Relaxed structures: CoRhAl

Films of CoRhAl with (11-20) faces were cut to different thicknesses. Each has the bulk's composition, and bare surfaces. The in-plane lattice was held at the bulk's, and all atoms relaxed.

The (11-20) surface of CoRhAl (P3m1), 4.0 Å film, spin-polarized, relaxed in PBEsol (GPAW):
9
Lattice="6.0146 0 0 0 4.6709 0 0 0 15.6967" pbc="T T F"
Al 2.028 3.9 6.423
Rh 6.005 2.326 6.54
Co 3.994 0.768 6.746
Al 1.964 1.613 7.848
Co 3.984 3.144 7.848
Rh 0.071 4.607 7.848
Co 3.994 0.768 8.95
Rh 6.005 2.326 9.157
Al 2.028 3.9 9.274

The (11-20) surface of CoRhAl (P3m1), 5.4 Å film, spin-polarized, relaxed in PBEsol (GPAW):
12
Lattice="6.0146 0 0 0 4.6709 0 0 0 17.0451" pbc="T T F"
Al 2.007 3.932 6.378
Rh 5.996 2.325 6.535
Co 4.002 0.734 6.84
Al 1.996 1.61 7.747
Co 3.987 3.135 7.818
Rh 0.055 4.611 7.833
Co 3.987 0.8 9.228
Rh 0.055 2.276 9.212
Al 1.996 3.946 9.298
Co 4.002 3.07 10.205
Rh 5.996 4.66 10.51
Al 2.007 1.597 10.668

The (11-20) surface of CoRhAl (P3m1), 6.7 Å film, spin-polarized, relaxed in PBEsol (GPAW):
15
Lattice="6.0146 0 0 0 4.6709 0 0 0 18.3935" pbc="T T F"
Al 2.025 3.91 6.402
Rh 5.981 2.331 6.55
Co 4.001 0.727 6.854
Al 1.979 1.603 7.743
Rh 0.061 4.617 7.839
Co 3.975 3.121 7.875
Co 3.957 0.84 9.197
Rh 0.025 2.324 9.197
Al 2.078 3.922 9.197
Co 3.975 3.121 10.519
Rh 0.061 4.617 10.555
Al 1.979 1.603 10.651
Co 4.001 0.727 11.54
Rh 5.981 2.331 11.844
Al 2.025 3.91 11.991
